Relaxed structures from a DFT study of Ag on Ga's site in GaN (P63mc)

They can include metastable forms and reference structures, such as a clean host or a free molecule. Learned potentials proposed many of the starting structures, and made any amorphous part.

A periodic cell (1 Ag, 69 Ga and 70 N atoms, charge -1, atomic moments summing to 0.8 μB), relaxed in r2SCAN:
140
Lattice="9.5516 5.5146 -5.1844 3.1839 11.0292 5.1844 11.1435 -2.7573 5.1844" pbc="T T T"
N 7.959 4.599 -3.23
N 11.151 4.591 -3.225
N 9.563 7.36 -2.927
Ga 6.37 3.678 -2.59
Ga 9.555 3.688 -2.593
Ga 7.961 6.436 -2.556
Ga 11.152 6.425 -2.551
N 6.366 3.674 -0.636
N 9.549 3.681 -0.639
N 12.734 3.673 -0.642
N 15.904 3.678 -0.641
N 7.935 6.419 -0.594
N 11.171 6.413 -0.587
N 14.33 6.433 -0.633
N 9.547 9.224 -0.587
N 12.729 9.187 -0.632
N 11.146 11.95 -0.633
Ga 3.184 1.822 0.002
Ga 6.379 1.839 0.007
Ga 9.552 1.842 -0.011
Ga 12.743 1.839 -0.009
Ga 4.768 4.591 0.001
Ga 7.954 4.59 0.016
Ga 11.145 4.583 0.018
Ga 14.319 4.594 0.002
Ga 17.504 4.605 0
Ga 6.361 7.351 0.016
Ga 9.553 7.354 -0.032
Ga 12.74 7.35 0.015
Ga 15.921 7.354 0.001
Ga 7.95 10.118 0.018
Ga 11.144 10.115 0.015
Ga 14.319 10.105 0
Ga 12.738 12.868 0.001
N 9.536 1.845 1.928
N 12.747 1.844 1.933
N 9.552 7.354 1.944
N 4.777 -0.919 1.952
N 3.186 1.833 1.962
N 6.367 1.841 1.959
N 15.922 1.84 1.955
N 1.588 4.601 1.962
N 4.771 4.593 1.957
N 7.956 4.593 1.965
N 11.142 4.585 1.968
N 14.327 4.596 1.953
N 17.512 4.594 1.954
N 6.363 7.353 1.965
N 12.741 7.355 1.966
N 15.924 7.353 1.954
N 19.102 7.363 1.96
N 7.949 10.115 1.968
N 11.148 10.115 1.966
N 14.327 10.111 1.953
N 17.509 10.116 1.954
N 9.552 12.868 1.954
N 12.738 12.872 1.954
N 15.923 12.863 1.954
Ga 4.776 0.92 2.596
Ga 7.963 0.92 2.589
Ga 11.139 0.937 2.58
Ga 14.324 0.918 2.592
Ga 3.172 3.67 2.593
Ga 6.364 3.678 2.598
Ga 9.547 3.669 2.605
Ga 12.737 3.67 2.603
Ga 15.922 3.679 2.594
Ga 4.775 6.431 2.598
Ga 7.964 6.437 2.588
Ga 11.139 6.432 2.584
Ga 14.332 6.432 2.591
Ga 17.522 6.432 2.592
Ga 20.691 6.446 2.634
Ga 6.358 9.193 2.606
Ga 9.547 9.189 2.584
Ga 12.738 9.193 2.597
Ga 15.921 9.193 2.59
Ga 19.103 9.194 2.59
Ga 14.329 11.95 2.59
Ga 7.954 11.954 2.604
Ga 11.144 11.955 2.592
Ga 17.518 11.953 2.589
Ga 15.922 14.705 2.59
N 9.394 -1.929 4.441
N 7.955 0.927 4.543
N 14.321 0.915 4.547
N 11.116 1.134 4.46
N 15.916 3.675 4.549
N 7.965 6.436 4.544
N 11.145 6.435 4.538
N 14.335 6.435 4.537
N 17.515 6.428 4.546
N 3.19 9.183 4.543
N 9.555 9.19 4.538
N 12.739 9.192 4.546
N 15.924 9.192 4.539
N 19.102 9.191 4.543
N 4.953 11.816 4.459
N 20.69 11.934 4.544
N 11.15 11.953 4.537
N 14.331 11.95 4.539
N 17.518 11.951 4.537
N 6.362 3.679 4.551
N 9.528 3.713 4.552
N 12.751 3.7 4.553
N 4.776 6.426 4.551
N 6.389 9.15 4.552
N 7.991 11.949 4.553
Ga 12.72 1.844 5.186
Ga 9.545 1.865 5.186
Ga 7.951 4.609 5.185
Ga 11.141 4.596 5.179
Ga 14.333 4.604 5.191
Ga 6.376 7.338 5.185
Ga 12.738 7.347 5.167
Ga 9.556 7.355 5.179
Ga 15.922 7.35 5.173
Ga 4.798 10.092 5.185
Ga 7.959 10.108 5.18
Ga 11.14 10.116 5.167
Ga 14.332 10.113 5.181
Ga 17.516 10.116 5.175
Ga 20.691 10.104 5.187
Ga 19.106 12.869 5.185
Ga 22.293 12.858 5.185
Ag 11.128 -0.931 5.251
N 11.144 4.598 7.136
N 14.329 4.595 7.143
N 12.738 7.34 7.111
N 15.917 7.337 7.112
N 9.557 7.356 7.133
N 11.133 10.12 7.111
N 14.333 10.113 7.128
N 17.522 10.119 7.117
Ga 12.731 9.189 7.728
Ga 12.735 3.677 7.78
Ga 11.15 6.436 7.775
Ga 14.33 6.437 7.773
Ga 9.556 9.196 7.775
Ga 15.933 9.179 7.765

A periodic cell (1 Ag, 69 Ga and 70 N atoms, charge +1, atomic moments summing to 2.4 μB), relaxed in r2SCAN:
140
Lattice="9.5516 5.5146 -5.1844 3.1839 11.0292 5.1844 11.1435 -2.7573 5.1844" pbc="T T T"
N 7.955 4.589 -3.228
N 11.143 4.591 -3.228
N 9.551 7.35 -3.048
Ga 6.359 3.667 -2.586
Ga 9.55 3.673 -2.586
Ga 7.918 6.41 -2.565
Ga 11.182 6.411 -2.565
N 1.747 0.834 -0.697
N 6.367 3.674 -0.636
N 9.548 3.675 -0.638
N 12.731 3.675 -0.642
N 15.897 3.671 -0.641
N 7.951 6.428 -0.622
N 11.15 6.426 -0.621
N 14.327 6.433 -0.633
N 9.549 9.198 -0.621
N 12.734 9.19 -0.631
N 11.143 11.946 -0.634
Ga 6.381 1.84 0.007
Ga 9.548 1.836 -0.011
Ga 12.74 1.839 -0.013
Ga 3.233 1.858 0.017
Ga 4.785 4.601 0.008
Ga 7.957 4.587 0.007
Ga 11.14 4.585 0.005
Ga 14.312 4.597 0.004
Ga 17.463 4.609 0.012
Ga 6.361 7.356 0.008
Ga 9.551 7.352 -0.001
Ga 12.739 7.355 0.011
Ga 15.913 7.359 0.004
Ga 7.95 10.112 0.006
Ga 11.147 10.111 0.011
Ga 14.327 10.11 0.006
Ga 12.737 12.858 0.005
N 9.542 1.844 1.942
N 12.746 1.845 1.94
N 9.551 7.353 1.95
N 4.773 -0.918 1.954
N 3.19 1.841 1.96
N 6.368 1.84 1.958
N 15.92 1.839 1.955
N 1.596 4.6 1.959
N 4.774 4.595 1.958
N 7.956 4.596 1.955
N 11.142 4.594 1.955
N 14.325 4.597 1.954
N 17.504 4.595 1.956
N 6.366 7.35 1.956
N 12.735 7.353 1.959
N 15.92 7.354 1.956
N 19.1 7.354 1.954
N 7.957 10.11 1.955
N 11.143 10.11 1.959
N 14.326 10.11 1.957
N 17.509 10.111 1.953
N 9.551 12.864 1.954
N 12.736 12.868 1.956
N 15.919 12.865 1.953
Ga 11.145 0.939 2.543
Ga 4.784 0.916 2.601
Ga 7.958 0.92 2.588
Ga 14.329 0.92 2.588
Ga 3.187 3.679 2.607
Ga 6.367 3.679 2.598
Ga 9.548 3.681 2.589
Ga 12.735 3.681 2.591
Ga 15.908 3.675 2.598
Ga 4.777 6.433 2.599
Ga 7.96 6.435 2.591
Ga 11.141 6.434 2.591
Ga 14.327 6.435 2.591
Ga 17.507 6.435 2.598
Ga 20.695 6.477 2.62
Ga 6.369 9.186 2.59
Ga 9.55 9.189 2.591
Ga 12.735 9.191 2.595
Ga 15.918 9.193 2.593
Ga 19.101 9.198 2.591
Ga 7.962 11.945 2.591
Ga 11.143 11.948 2.592
Ga 14.328 11.947 2.593
Ga 17.513 11.949 2.588
Ga 15.925 14.699 2.592
N 9.392 -1.932 4.483
N 7.957 0.919 4.546
N 14.334 0.923 4.546
N 11.149 1.099 4.481
N 6.366 3.677 4.55
N 9.546 3.693 4.542
N 12.744 3.695 4.545
N 15.918 3.677 4.549
N 4.776 6.431 4.55
N 7.963 6.435 4.543
N 11.141 6.434 4.542
N 14.328 6.434 4.542
N 17.51 6.431 4.545
N 3.183 9.187 4.546
N 6.379 9.178 4.544
N 9.55 9.188 4.542
N 12.733 9.189 4.549
N 15.919 9.191 4.548
N 19.101 9.186 4.541
N 7.978 11.945 4.545
N 11.144 11.947 4.542
N 14.329 11.946 4.548
N 17.512 11.947 4.539
N 20.68 11.93 4.543
Ag 11.135 -0.919 5.185
Ga 9.518 1.87 5.194
Ga 12.775 1.871 5.2
Ga 7.951 4.605 5.186
Ga 11.143 4.602 5.186
Ga 14.336 4.606 5.192
Ga 6.372 7.341 5.186
Ga 12.734 7.347 5.172
Ga 9.552 7.353 5.184
Ga 15.917 7.351 5.174
Ga 4.785 10.062 5.197
Ga 7.964 10.107 5.187
Ga 11.137 10.111 5.172
Ga 14.324 10.108 5.175
Ga 17.515 10.113 5.172
Ga 20.689 10.096 5.189
Ga 22.274 12.818 5.197
Ga 19.097 12.863 5.187
N 11.143 4.593 7.137
N 14.329 4.596 7.143
N 12.733 7.34 7.126
N 15.918 7.343 7.127
N 9.552 7.353 7.136
N 11.131 10.116 7.126
N 14.326 10.11 7.149
N 17.521 10.116 7.126
Ga 12.716 9.18 7.727
Ga 15.935 9.183 7.728
Ga 12.736 3.686 7.785
Ga 11.138 6.43 7.774
Ga 14.326 6.433 7.774
Ga 9.546 9.189 7.774

A periodic cell (36 Ga and 36 N atoms), relaxed in HSE06:
72
Lattice="9.5516 0 0 4.7758 8.2719 0 0 0 10.3689" pbc="T T T"
Ga 3.187 1.841 0.001
Ga 6.37 1.841 0.001
Ga 9.554 1.841 0.001
Ga 4.779 4.598 0.001
Ga 7.962 4.598 0.001
Ga 11.146 4.598 0.001
Ga 6.37 7.355 0.001
Ga 9.554 7.355 0.001
Ga 12.738 7.355 0.001
N 3.181 1.835 1.954
N 6.365 1.836 1.954
N 9.549 1.836 1.954
N 4.773 4.593 1.954
N 7.957 4.593 1.954
N 11.141 4.593 1.954
N 6.365 7.35 1.954
N 9.549 7.35 1.954
N 12.733 7.35 1.954
Ga 1.589 0.917 2.592
Ga 4.773 0.917 2.592
Ga 7.957 0.917 2.592
Ga 3.181 3.674 2.592
Ga 6.365 3.674 2.592
Ga 9.549 3.674 2.592
Ga 4.773 6.431 2.592
Ga 7.957 6.431 2.592
Ga 11.141 6.431 2.592
N 1.595 0.922 4.545
N 4.779 0.922 4.545
N 7.963 0.922 4.545
N 3.187 3.679 4.545
N 6.371 3.679 4.545
N 9.554 3.679 4.545
N 4.779 6.436 4.545
N 7.963 6.436 4.545
N 11.146 6.436 4.545
Ga 3.187 1.841 5.185
Ga 6.37 1.841 5.185
Ga 9.554 1.841 5.185
Ga 4.779 4.598 5.185
Ga 7.962 4.598 5.185
Ga 11.146 4.598 5.185
Ga 6.37 7.355 5.185
Ga 9.554 7.355 5.185
Ga 12.738 7.355 5.185
N 3.181 1.835 7.138
N 6.365 1.836 7.138
N 9.549 1.836 7.138
N 4.773 4.593 7.138
N 7.957 4.593 7.138
N 11.141 4.593 7.138
N 6.365 7.35 7.138
N 9.549 7.35 7.138
N 12.733 7.35 7.138
Ga 1.589 0.917 7.776
Ga 4.773 0.917 7.776
Ga 7.957 0.917 7.776
Ga 3.181 3.674 7.776
Ga 6.365 3.674 7.776
Ga 9.549 3.674 7.776
Ga 4.773 6.431 7.776
Ga 7.957 6.431 7.776
Ga 11.141 6.431 7.776
N 1.595 0.921 9.729
N 4.779 0.922 9.729
N 7.963 0.921 9.73
N 3.187 3.679 9.73
N 6.371 3.679 9.729
N 9.554 3.679 9.73
N 4.779 6.436 9.73
N 7.963 6.436 9.729
N 11.146 6.436 9.729

A periodic cell (1 Ag, 35 Ga and 36 N atoms, charge +1, net moment 3 μB), relaxed in HSE06:
72
Lattice="9.5516 0 0 4.7758 8.2719 0 0 0 10.3689" pbc="T T T"
Ga 3.223 1.869 0.021
Ga 6.338 1.863 0.019
Ga 4.787 4.602 0
Ga 7.936 4.622 0.012
Ga 11.189 4.612 0.018
Ga 6.381 7.316 0.013
Ga 12.741 7.312 0.018
Ga 9.556 7.353 0.002
N 4.781 4.595 1.949
N 3.191 1.841 1.958
N 6.368 1.84 1.958
N 7.962 4.595 1.954
N 11.151 4.594 1.956
N 6.372 7.347 1.954
N 12.739 7.346 1.957
N 9.556 7.351 1.95
N 9.555 1.834 2.137
Ga 1.637 0.893 2.619
Ga 4.779 0.913 2.598
Ga 7.922 0.893 2.622
Ga 3.194 3.68 2.601
Ga 6.368 3.679 2.599
Ga 9.555 3.721 2.62
Ga 4.781 6.428 2.6
Ga 7.968 6.434 2.597
Ga 11.143 6.433 2.598
N 4.783 0.919 4.543
N 3.196 3.681 4.544
N 6.374 3.681 4.544
N 4.785 6.434 4.544
N 7.971 6.438 4.543
N 11.149 6.437 4.543
N 1.607 0.918 4.562
N 7.959 0.917 4.564
N 9.56 3.687 4.563
Ga 3.201 1.847 5.179
Ga 6.364 1.848 5.18
Ga 9.558 1.84 5.172
Ga 4.785 4.599 5.186
Ga 7.958 4.605 5.181
Ga 11.162 4.603 5.18
Ga 6.377 7.344 5.18
Ga 12.743 7.342 5.179
Ga 9.56 7.355 5.186
N 3.194 1.844 7.128
N 6.359 1.844 7.128
N 9.551 1.834 7.143
N 4.78 4.595 7.139
N 7.953 4.598 7.129
N 11.157 4.597 7.128
N 6.37 7.341 7.129
N 12.739 7.338 7.127
N 9.554 7.351 7.139
Ga 1.609 0.911 7.714
Ga 7.943 0.906 7.714
Ga 9.555 3.691 7.714
Ga 4.777 0.917 7.766
Ga 3.191 3.678 7.769
Ga 6.368 3.677 7.77
Ga 4.779 6.43 7.77
Ga 7.964 6.433 7.77
Ga 11.145 6.431 7.767
N 1.753 0.842 9.662
N 7.805 0.83 9.662
N 4.778 0.918 9.725
N 3.199 3.683 9.728
N 6.376 3.679 9.729
N 9.565 3.854 9.658
N 4.784 6.439 9.729
N 7.971 6.438 9.725
N 11.145 6.433 9.726
Ag 9.546 1.834 10.366

A periodic cell (1 Ag, 35 Ga and 36 N atoms, net moment 2 μB), relaxed in HSE06:
72
Lattice="9.5516 0 0 4.7758 8.2719 0 0 0 10.3689" pbc="T T T"
Ag 9.594 1.817 0.026
Ga 6.367 1.854 0.013
Ga 7.949 4.612 0.022
Ga 11.17 4.603 0.019
Ga 12.751 7.324 0.007
N 3.18 1.841 1.946
N 4.776 4.598 1.948
N 6.365 7.363 1.948
N 9.554 7.356 1.947
N 6.364 1.843 1.957
N 7.953 4.611 1.968
N 11.146 4.606 1.964
N 12.739 7.363 1.954
N 9.533 1.882 2.167
Ga 1.595 0.925 2.605
Ga 4.771 0.921 2.586
Ga 7.942 0.923 2.622
Ga 3.185 3.679 2.591
Ga 6.367 3.683 2.596
Ga 9.547 3.72 2.636
Ga 4.779 6.437 2.587
Ga 7.958 6.449 2.592
Ga 11.146 6.444 2.594
N 4.782 0.922 4.536
N 3.19 3.685 4.54
N 6.374 3.683 4.546
N 4.781 6.433 4.534
N 7.969 6.442 4.541
N 11.148 6.441 4.544
N 1.606 0.919 4.56
N 7.952 0.916 4.573
N 9.557 3.708 4.585
Ga 3.198 1.848 5.174
Ga 6.363 1.847 5.183
Ga 9.557 1.849 5.165
Ga 4.781 4.599 5.182
Ga 7.958 4.611 5.193
Ga 11.158 4.608 5.192
Ga 6.373 7.348 5.172
Ga 12.742 7.346 5.179
Ga 9.558 7.359 5.185
N 3.203 1.842 7.114
N 6.364 1.84 7.128
N 9.561 1.828 7.133
N 4.779 4.588 7.136
N 7.956 4.592 7.139
N 11.155 4.593 7.139
N 6.37 7.323 7.109
N 9.556 7.349 7.139
N 12.741 7.33 7.123
Ga 1.621 0.892 7.727
Ga 7.957 0.903 7.72
Ga 9.556 3.673 7.75
Ga 4.779 0.917 7.774
Ga 3.189 3.669 7.774
Ga 6.37 3.673 7.775
Ga 4.782 6.425 7.769
Ga 7.962 6.429 7.78
Ga 11.148 6.428 7.777
N 1.767 0.799 9.62
N 7.822 0.825 9.647
N 4.798 0.918 9.728
N 3.192 3.671 9.73
N 6.379 3.676 9.731
N 9.552 3.851 9.687
N 4.787 6.424 9.726
N 7.977 6.422 9.728
N 11.154 6.43 9.732
Ga 3.194 1.831 10.361
Ga 4.783 4.588 10.366
Ga 6.389 7.333 10.359
Ga 9.557 7.35 10.362

A periodic cell (1 Ag, 35 Ga and 36 N atoms, charge -2), relaxed in HSE06:
72
Lattice="9.5516 0 0 4.7758 8.2719 0 0 0 10.3689" pbc="T T T"
Ag 9.583 1.863 0.115
N 4.778 4.594 1.948
N 9.554 7.35 1.945
N 3.189 1.833 1.953
N 6.369 1.835 1.953
N 7.962 4.596 1.956
N 11.146 4.597 1.954
N 6.372 7.349 1.956
N 12.736 7.35 1.953
N 9.553 1.835 2.32
Ga 1.598 0.915 2.615
Ga 4.779 0.918 2.575
Ga 7.958 0.914 2.615
Ga 3.181 3.671 2.575
Ga 6.376 3.671 2.577
Ga 9.554 3.679 2.615
Ga 4.778 6.439 2.578
Ga 7.962 6.432 2.577
Ga 11.147 6.432 2.576
N 4.784 0.916 4.533
N 3.195 3.681 4.532
N 6.373 3.68 4.533
N 4.783 6.433 4.534
N 7.972 6.439 4.534
N 11.146 6.439 4.534
N 1.637 0.901 4.584
N 7.931 0.901 4.583
N 9.56 3.721 4.584
Ga 9.559 1.841 5.126
Ga 3.204 1.842 5.188
Ga 6.363 1.841 5.189
Ga 4.783 4.598 5.18
Ga 7.961 4.607 5.188
Ga 11.158 4.608 5.188
Ga 6.38 7.346 5.189
Ga 12.738 7.345 5.189
Ga 9.559 7.355 5.191
N 3.205 1.85 7.119
N 6.352 1.848 7.12
N 9.554 1.836 7.09
N 4.778 4.594 7.132
N 7.94 4.602 7.119
N 11.167 4.602 7.119
N 6.367 7.328 7.119
N 12.74 7.329 7.12
N 9.554 7.351 7.145
Ga 1.596 0.916 7.76
Ga 4.778 0.925 7.804
Ga 7.961 0.917 7.763
Ga 3.185 3.673 7.78
Ga 6.372 3.673 7.78
Ga 9.554 3.677 7.759
Ga 4.778 6.434 7.781
Ga 7.956 6.428 7.805
Ga 11.152 6.427 7.804
N 1.797 0.801 9.613
N 7.787 0.817 9.62
N 9.555 3.917 9.611
N 4.785 0.933 9.746
N 3.195 3.68 9.731
N 6.37 3.679 9.73
N 4.781 6.43 9.731
N 7.956 6.43 9.744
N 11.162 6.431 9.745
Ga 9.557 7.353 10.343
Ga 3.171 1.824 10.351
Ga 6.398 1.824 10.351
Ga 4.782 4.597 10.358
Ga 7.986 4.588 10.353
Ga 11.128 4.589 10.352
Ga 6.375 7.378 10.353
Ga 12.74 7.383 10.351

A periodic cell (1 Ag, 35 Ga and 36 N atoms, charge -1, net moment 1 μB), relaxed in HSE06:
72
Lattice="9.5516 0 0 4.7758 8.2719 0 0 0 10.3689" pbc="T T T"
Ga 6.377 1.855 0.002
Ga 12.755 7.343 0.003
Ag 9.566 1.837 0.059
N 3.186 1.832 1.95
N 9.557 7.353 1.945
N 6.376 1.835 1.954
N 4.777 4.592 1.951
N 7.964 4.598 1.958
N 11.143 4.597 1.951
N 6.374 7.352 1.957
N 12.74 7.357 1.956
N 9.555 1.84 2.26
Ga 1.598 0.913 2.627
Ga 4.779 0.918 2.58
Ga 7.962 0.917 2.633
Ga 3.179 3.671 2.579
Ga 6.377 3.676 2.583
Ga 9.553 3.684 2.627
Ga 4.782 6.436 2.582
Ga 7.965 6.434 2.582
Ga 11.147 6.432 2.58
N 4.786 0.92 4.534
N 3.195 3.68 4.533
N 6.373 3.679 4.536
N 4.783 6.433 4.535
N 7.972 6.439 4.534
N 11.152 6.439 4.535
N 1.627 0.907 4.587
N 7.945 0.908 4.591
N 9.56 3.711 4.587
Ga 3.203 1.843 5.183
Ga 6.366 1.844 5.185
Ga 9.563 1.845 5.151
Ga 4.783 4.597 5.179
Ga 7.96 4.608 5.185
Ga 11.159 4.607 5.184
Ga 6.38 7.344 5.183
Ga 12.742 7.345 5.185
Ga 9.56 7.355 5.179
N 3.204 1.848 7.122
N 6.359 1.846 7.127
N 9.561 1.841 7.12
N 4.778 4.591 7.133
N 7.943 4.602 7.119
N 11.166 4.602 7.121
N 6.369 7.328 7.117
N 12.741 7.335 7.126
N 9.556 7.35 7.135
Ga 1.608 0.906 7.748
Ga 7.966 0.917 7.724
Ga 4.778 0.919 7.78
Ga 3.186 3.675 7.778
Ga 6.372 3.679 7.776
Ga 9.553 3.694 7.758
Ga 4.782 6.429 7.774
Ga 7.96 6.43 7.789
Ga 11.149 6.429 7.784
N 1.765 0.8 9.63
N 7.83 0.835 9.638
N 9.542 3.892 9.634
N 4.799 0.926 9.731
N 3.19 3.677 9.731
N 6.373 3.685 9.729
N 4.788 6.428 9.728
N 7.969 6.439 9.731
N 11.164 6.448 9.732
Ga 3.184 1.829 10.359
Ga 4.779 4.594 10.366
Ga 7.974 4.611 10.364
Ga 11.135 4.601 10.358
Ga 6.387 7.349 10.365
Ga 9.558 7.352 10.355

A periodic cell (36 Ga and 36 N atoms), relaxed in DD-RSH-CAM:
72
Lattice="9.5516 0 0 4.7758 8.2719 0 0 0 10.3689" pbc="T T T"
Ga 3.187 1.841 0.001
Ga 6.37 1.841 0.001
Ga 9.554 1.841 0.001
Ga 4.779 4.598 0.001
Ga 7.962 4.598 0.001
Ga 11.146 4.598 0.001
Ga 6.37 7.355 0.001
Ga 9.554 7.355 0.001
Ga 12.738 7.355 0.001
N 3.181 1.835 1.954
N 6.365 1.836 1.954
N 9.549 1.836 1.954
N 4.773 4.593 1.954
N 7.957 4.593 1.954
N 11.141 4.593 1.954
N 6.365 7.35 1.954
N 9.549 7.35 1.954
N 12.733 7.35 1.954
Ga 1.589 0.917 2.592
Ga 4.773 0.917 2.592
Ga 7.957 0.917 2.592
Ga 3.181 3.674 2.592
Ga 6.365 3.674 2.592
Ga 9.549 3.674 2.592
Ga 4.773 6.431 2.592
Ga 7.957 6.431 2.592
Ga 11.141 6.431 2.592
N 1.595 0.922 4.545
N 4.779 0.922 4.545
N 7.963 0.922 4.545
N 3.187 3.679 4.545
N 6.371 3.679 4.545
N 9.554 3.679 4.545
N 4.779 6.436 4.545
N 7.963 6.436 4.545
N 11.146 6.436 4.545
Ga 3.187 1.841 5.185
Ga 6.37 1.841 5.185
Ga 9.554 1.841 5.185
Ga 4.779 4.598 5.185
Ga 7.962 4.598 5.185
Ga 11.146 4.598 5.185
Ga 6.37 7.355 5.185
Ga 9.554 7.355 5.185
Ga 12.738 7.355 5.185
N 3.181 1.835 7.138
N 6.365 1.836 7.138
N 9.549 1.836 7.138
N 4.773 4.593 7.138
N 7.957 4.593 7.138
N 11.141 4.593 7.138
N 6.365 7.35 7.138
N 9.549 7.35 7.138
N 12.733 7.35 7.138
Ga 1.589 0.917 7.776
Ga 4.773 0.917 7.776
Ga 7.957 0.917 7.776
Ga 3.181 3.674 7.776
Ga 6.365 3.674 7.776
Ga 9.549 3.674 7.776
Ga 4.773 6.431 7.776
Ga 7.957 6.431 7.776
Ga 11.141 6.431 7.776
N 1.595 0.921 9.729
N 4.779 0.922 9.729
N 7.963 0.921 9.73
N 3.187 3.679 9.73
N 6.371 3.679 9.729
N 9.554 3.679 9.73
N 4.779 6.436 9.73
N 7.963 6.436 9.729
N 11.146 6.436 9.729

A periodic cell (1 Ag, 35 Ga and 36 N atoms, charge +1, net moment 3 μB), relaxed in DD-RSH-CAM:
72
Lattice="9.5516 0 0 4.7758 8.2719 0 0 0 10.3689" pbc="T T T"
Ga 3.228 1.871 0.022
Ga 6.334 1.865 0.02
Ga 4.787 4.601 0
Ga 7.93 4.625 0.013
Ga 11.194 4.615 0.019
Ga 6.381 7.31 0.014
Ga 12.741 7.307 0.019
Ga 9.556 7.353 0.001
N 4.781 4.595 1.949
N 3.191 1.841 1.959
N 6.367 1.84 1.959
N 7.96 4.596 1.955
N 11.152 4.594 1.958
N 6.372 7.346 1.955
N 12.739 7.345 1.958
N 9.555 7.351 1.951
N 9.554 1.835 2.159
Ga 1.641 0.891 2.621
Ga 4.779 0.913 2.598
Ga 7.917 0.89 2.624
Ga 3.195 3.68 2.601
Ga 6.367 3.68 2.6
Ga 9.555 3.727 2.623
Ga 4.781 6.427 2.6
Ga 7.968 6.434 2.597
Ga 11.142 6.434 2.598
N 4.783 0.919 4.543
N 3.196 3.682 4.545
N 6.375 3.682 4.544
N 4.785 6.434 4.545
N 7.971 6.438 4.543
N 11.149 6.437 4.543
N 1.607 0.918 4.563
N 7.959 0.917 4.565
N 9.56 3.687 4.565
Ga 3.202 1.848 5.178
Ga 6.364 1.848 5.179
Ga 9.558 1.84 5.174
Ga 4.785 4.599 5.186
Ga 7.957 4.605 5.18
Ga 11.163 4.604 5.179
Ga 6.377 7.343 5.179
Ga 12.743 7.341 5.179
Ga 9.56 7.356 5.185
N 3.195 1.844 7.127
N 6.359 1.844 7.128
N 9.551 1.834 7.145
N 4.779 4.595 7.139
N 7.952 4.598 7.129
N 11.158 4.598 7.128
N 6.37 7.34 7.128
N 12.739 7.337 7.127
N 9.554 7.351 7.139
Ga 1.609 0.91 7.707
Ga 7.943 0.906 7.708
Ga 9.555 3.691 7.707
Ga 4.777 0.917 7.764
Ga 3.191 3.678 7.768
Ga 6.368 3.677 7.769
Ga 4.779 6.43 7.769
Ga 7.964 6.433 7.769
Ga 11.145 6.431 7.765
N 1.769 0.832 9.655
N 7.792 0.822 9.656
N 4.778 0.918 9.725
N 3.2 3.683 9.728
N 6.375 3.68 9.729
N 9.564 3.873 9.653
N 4.784 6.438 9.729
N 7.972 6.438 9.724
N 11.144 6.434 9.725
Ag 9.547 1.835 10.368

A periodic cell (1 Ag, 35 Ga and 36 N atoms, net moment 2 μB), relaxed in DD-RSH-CAM:
72
Lattice="9.5516 0 0 4.7758 8.2719 0 0 0 10.3689" pbc="T T T"
Ag 9.602 1.816 0.028
Ga 6.36 1.86 0.019
Ga 7.945 4.614 0.025
Ga 11.178 4.604 0.021
Ga 12.753 7.318 0.011
N 3.179 1.84 1.945
N 4.775 4.597 1.949
N 6.365 7.363 1.946
N 9.553 7.356 1.948
N 6.362 1.843 1.962
N 7.952 4.611 1.97
N 11.145 4.605 1.966
N 12.737 7.362 1.957
N 9.525 1.879 2.177
Ga 1.594 0.925 2.602
Ga 4.769 0.92 2.586
Ga 7.937 0.921 2.628
Ga 3.184 3.677 2.589
Ga 6.366 3.683 2.598
Ga 9.545 3.719 2.637
Ga 4.779 6.437 2.587
Ga 7.957 6.45 2.591
Ga 11.144 6.443 2.595
N 4.782 0.922 4.537
N 3.19 3.686 4.539
N 6.374 3.683 4.548
N 4.78 6.433 4.535
N 7.969 6.442 4.541
N 11.148 6.441 4.545
N 1.606 0.92 4.558
N 7.949 0.915 4.579
N 9.557 3.709 4.586
Ga 3.197 1.848 5.171
Ga 6.362 1.847 5.185
Ga 9.556 1.849 5.162
Ga 4.78 4.599 5.182
Ga 7.958 4.611 5.193
Ga 11.157 4.607 5.191
Ga 6.372 7.348 5.17
Ga 12.742 7.345 5.182
Ga 9.557 7.359 5.184
N 3.205 1.844 7.11
N 6.363 1.84 7.131
N 9.564 1.827 7.131
N 4.779 4.589 7.136
N 7.956 4.593 7.14
N 11.157 4.594 7.14
N 6.37 7.322 7.107
N 9.556 7.349 7.139
N 12.741 7.33 7.127
Ga 1.626 0.892 7.725
Ga 7.96 0.905 7.714
Ga 9.557 3.672 7.739
Ga 4.777 0.918 7.773
Ga 3.19 3.668 7.773
Ga 6.37 3.674 7.774
Ga 4.785 6.426 7.769
Ga 7.961 6.431 7.779
Ga 11.148 6.429 7.776
N 1.776 0.797 9.612
N 7.808 0.821 9.647
N 4.805 0.917 9.727
N 3.195 3.669 9.73
N 6.379 3.678 9.731
N 9.553 3.864 9.678
N 4.79 6.424 9.728
N 7.979 6.418 9.728
N 11.154 6.431 9.732
Ga 3.198 1.826 10.357
Ga 4.783 4.589 10.366
Ga 6.393 7.337 10.355
Ga 9.556 7.351 10.362
